Crystal record: CsRbNp2Cu2S6 (Amm2)

CsRbNp2Cu2S6 was derived from CsNpCuS3 (Cmcm) by replacing 50% of the Cs by Rb in an ordered pattern.

How was it computed?
Structure relaxed by PBEsol in our DFT code. Also run on that structure: PBEsol+SOC (VASP).

Computing times, on virtual CPUs of a shared AMD EPYC server
Method | k-points | One run
PBEsol (our DFT code) | 7×7×3 | 2.3 min on 4 CPUs
PBEsol+SOC (VASP) | 7×7×3 | not given
r2SCAN (VASP) | 7×7×3 | not given
TM (VASP) | 7×7×3 | not given
HISS (our DFT code) | 4×4×2 | 9.8 min on 16 CPUs
HSE06 (our DFT code) | 7×7×3 | 43 min on 16 CPUs
One run is the wall time to compute the 12-atom cell from scratch, at fixed geometry with those k-points, plus any analysis of its bands, orbitals and charges, which differs between methods.

The formation energy's elemental references include the S8 molecule. In compounds of U, Np and Pu the orbital moment opposes the spin and is usually the larger, so a spin moment doesn't compare with a measured moment. Several 5f metals to which DFT gives moments, such as δ-Pu and UAl2, really have no magnetic order. Spin-orbit coupling is strong in a 5f shell, and a method leaves it out unless its name or settings say otherwise. PBEsol: Without a Hubbard U, the 5f levels lie too near the Fermi level, and PBEsol's volumes for magnetic 5f compounds are typically 4 to 5% below the measured ones. PBEsol+SOC: Without a Hubbard U, the 5f levels lie too near the Fermi level. Bulk CsRbNp2Cu2S6 was computed with parallel spins. At its relaxed geometry under PBEsol, the lower of two antiparallel starts ends within 15 meV per magnetic atom, so the true order is left open.

Where are the atoms?
The crystal is orthorhombic, Amm2 (No. 38), with a = 10.066 Å, b = 3.920 Å, c = 14.784 Å. Its sites are S 4c (0.3109, 0, 0.6161), 2b (1/2, 0, 0.9436), 4c (0.1931, 0, 0.3858), 2a (0, 0, 0.0533); Cu 2b (1/2, 0, 0.5320), 2a (0, 0, 0.4662); Rb 2b (1/2, 0, 0.2587); Cs 2a (0, 0, 0.7408); Np 4c (0.2509, 0, 0.0008).

What is known of its stability?
At 0 K, the machine-learned potential MACE-MPA-0 finds no imaginary vibration in a supercell of 24 atoms.

What does the calculation predict?
Property | PBEsol | PBEsol+SOC
Formation energy (eV/atom) | −1.146 | n/a
Spin moment per atom (μB) | 0.50 | 0.44
Volume per atom (Å³) | 24.30 | n/a

It has no band gap in PBEsol, and the states at the Fermi level are mainly Np f. r2SCAN in the program VASP disagrees on the band gap, giving 0.83 eV. TM typically makes a semiconductor's gap 1.0 eV too narrow. TM in the program VASP disagrees on the band gap, giving 0.34 eV. The hybrid HSE06 in the program VASP has no result, as it failed a test of convergence.